Relaxed structures: TaNbW2

In TaNbW2, one Nb atom in 8 was replaced by Ti, Cr or Zr. All runs used one cell of 32 atoms, in which the atoms and the lattice relaxed.

Ti substituting for Nb in TaNbW2 (P4/mmm), 1 in 8, relaxed in r2SCAN:
{"group": "I4/mmm", "cell": {"a": 9.114, "c": 12.901}, "sites": [["Nb", "2b", 0, 0, 0.5], ["Nb", "4c", 0, 0.5, 0], ["Nb", "8h", 0.2484, 0.2484, 0], ["Ta", "4d", 0, 0.5, 0.25], ["Ta", "4e", 0, 0, 0.2483], ["Ta", "8f", 0.25, 0.25, 0.25], ["Ti", "2a", 0, 0, 0], ["W", "16n", 0, 0.2497, 0.3754], ["W", "16n", 0, 0.2503, 0.1248]]}

Ti substituting for Nb in TaNbW2 (P4/mmm), 1 in 8, relaxed in PBEsol:
{"group": "I4/mmm", "cell": {"a": 9.058, "c": 12.815}, "sites": [["Nb", "2b", 0, 0, 0.5], ["Nb", "4c", 0, 0.5, 0], ["Nb", "8h", 0.2486, 0.2486, 0], ["Ta", "4d", 0, 0.5, 0.25], ["Ta", "4e", 0, 0, 0.2485], ["Ta", "8f", 0.25, 0.25, 0.25], ["Ti", "2a", 0, 0, 0], ["W", "16n", 0, 0.2497, 0.3754], ["W", "16n", 0, 0.25, 0.1246]]}

Ti substituting for Nb in TaNbW2 (P4/mmm), 1 in 8, relaxed in r2SCAN+SOC:
{"group": "I4/mmm", "cell": {"a": 9.114, "c": 12.903}, "sites": [["Nb", "2b", 0, 0, 0.5], ["Nb", "4c", 0, 0.5, 0], ["Nb", "8h", 0.2484, 0.2484, 0], ["Ta", "4d", 0, 0.5, 0.25], ["Ta", "4e", 0, 0, 0.2483], ["Ta", "8f", 0.25, 0.25, 0.25], ["Ti", "2a", 0, 0, 0], ["W", "16n", 0, 0.2497, 0.3754], ["W", "16n", 0, 0.2503, 0.1248]]}

Ti substituting for Nb in TaNbW2 (P4/mmm), 1 in 8, relaxed in HSE06:
{"group": "I4/mmm", "cell": {"a": 9.1, "c": 12.875}, "sites": [["Nb", "2b", 0, 0, 0.5], ["Nb", "4c", 0, 0.5, 0], ["Nb", "8h", 0.2482, 0.2482, 0], ["Ta", "4d", 0, 0.5, 0.25], ["Ta", "4e", 0, 0, 0.248], ["Ta", "8f", 0.25, 0.25, 0.25], ["Ti", "2a", 0, 0, 0], ["W", "16n", 0, 0.2497, 0.3758], ["W", "16n", 0, 0.2505, 0.1246]]}

Cr substituting for Nb in TaNbW2 (P4/mmm), 1 in 8, relaxed in r2SCAN:
{"group": "I4/mmm", "cell": {"a": 9.088, "c": 12.871}, "sites": [["Cr", "2a", 0, 0, 0], ["Nb", "2b", 0, 0, 0.5], ["Nb", "4c", 0, 0.5, 0], ["Nb", "8h", 0.2489, 0.2489, 0], ["Ta", "4d", 0, 0.5, 0.25], ["Ta", "4e", 0, 0, 0.2492], ["Ta", "8f", 0.25, 0.25, 0.25], ["W", "16n", 0, 0.2454, 0.1225], ["W", "16n", 0, 0.251, 0.3748]]}

Cr substituting for Nb in TaNbW2 (P4/mmm), 1 in 8, relaxed in PBEsol:
{"group": "I4/mmm", "cell": {"a": 9.036, "c": 12.791}, "sites": [["Cr", "2a", 0, 0, 0], ["Nb", "2b", 0, 0, 0.5], ["Nb", "4c", 0, 0.5, 0], ["Nb", "8h", 0.2487, 0.2487, 0], ["Ta", "4d", 0, 0.5, 0.25], ["Ta", "4e", 0, 0, 0.249], ["Ta", "8f", 0.25, 0.25, 0.25], ["W", "16n", 0, 0.2458, 0.1226], ["W", "16n", 0, 0.2508, 0.3749]]}

Cr substituting for Nb in TaNbW2 (P4/mmm), 1 in 8, relaxed in r2SCAN+SOC:
{"group": "I4/mmm", "cell": {"a": 9.086, "c": 12.875}, "sites": [["Cr", "2a", 0, 0, 0], ["Nb", "2b", 0, 0, 0.5], ["Nb", "4c", 0, 0.5, 0], ["Nb", "8h", 0.2489, 0.2489, 0], ["Ta", "4d", 0, 0.5, 0.25], ["Ta", "4e", 0, 0, 0.2493], ["Ta", "8f", 0.25, 0.25, 0.25], ["W", "16n", 0, 0.2453, 0.1224], ["W", "16n", 0, 0.251, 0.3748]]}

Cr substituting for Nb in TaNbW2 (P4/mmm), 1 in 8, relaxed in HSE06:
{"group": "I4/mmm", "cell": {"a": 9.066, "c": 12.857}, "sites": [["Cr", "2a", 0, 0, 0], ["Nb", "2b", 0, 0, 0.5], ["Nb", "4c", 0, 0.5, 0], ["Nb", "8h", 0.2495, 0.2495, 0], ["Ta", "4d", 0, 0.5, 0.25], ["Ta", "4e", 0, 0, 0.2499], ["Ta", "8f", 0.25, 0.25, 0.25], ["W", "16n", 0, 0.2446, 0.1218], ["W", "16n", 0, 0.2514, 0.375]]}

Zr substituting for Nb in TaNbW2 (P4/mmm), 1 in 8, relaxed in r2SCAN:
{"group": "I4/mmm", "cell": {"a": 9.14, "c": 12.946}, "sites": [["Nb", "2b", 0, 0, 0.5], ["Nb", "4c", 0, 0.5, 0], ["Nb", "8h", 0.2499, 0.2499, 0.5], ["Ta", "4d", 0, 0.5, 0.25], ["Ta", "4e", 0, 0, 0.25], ["Ta", "8f", 0.25, 0.25, 0.25], ["W", "16n", 0, 0.2492, 0.3756], ["W", "16n", 0, 0.2533, 0.1264], ["Zr", "2a", 0, 0, 0]]}

Zr substituting for Nb in TaNbW2 (P4/mmm), 1 in 8, relaxed in PBEsol:
{"group": "I4/mmm", "cell": {"a": 9.085, "c": 12.854}, "sites": [["Nb", "2b", 0, 0, 0.5], ["Nb", "4c", 0, 0.5, 0], ["Nb", "8h", 0.2497, 0.2497, 0.5], ["Ta", "4d", 0, 0.5, 0.25], ["Ta", "4e", 0, 0, 0.2502], ["Ta", "8f", 0.25, 0.25, 0.25], ["W", "16n", 0, 0.2494, 0.3756], ["W", "16n", 0, 0.2529, 0.1261], ["Zr", "2a", 0, 0, 0]]}

Zr substituting for Nb in TaNbW2 (P4/mmm), 1 in 8, relaxed in r2SCAN+SOC:
{"group": "I4/mmm", "cell": {"a": 9.142, "c": 12.943}, "sites": [["Nb", "2b", 0, 0, 0.5], ["Nb", "4c", 0, 0.5, 0], ["Nb", "8h", 0.25, 0.25, 0.5], ["Ta", "4d", 0, 0.5, 0.25], ["Ta", "4e", 0, 0, 0.25], ["Ta", "8f", 0.25, 0.25, 0.25], ["W", "16n", 0, 0.2492, 0.3756], ["W", "16n", 0, 0.2534, 0.1265], ["Zr", "2a", 0, 0, 0]]}

Zr substituting for Nb in TaNbW2 (P4/mmm), 1 in 8, relaxed in HSE06:
{"group": "I4/mmm", "cell": {"a": 9.124, "c": 12.922}, "sites": [["Nb", "2b", 0, 0, 0.5], ["Nb", "4c", 0, 0.5, 0], ["Nb", "8h", 0.2498, 0.2498, 0], ["Ta", "4d", 0, 0.5, 0.25], ["Ta", "4e", 0, 0, 0.2497], ["Ta", "8f", 0.25, 0.25, 0.25], ["W", "16n", 0, 0.2491, 0.376], ["W", "16n", 0, 0.2536, 0.1262], ["Zr", "2a", 0, 0, 0]]}
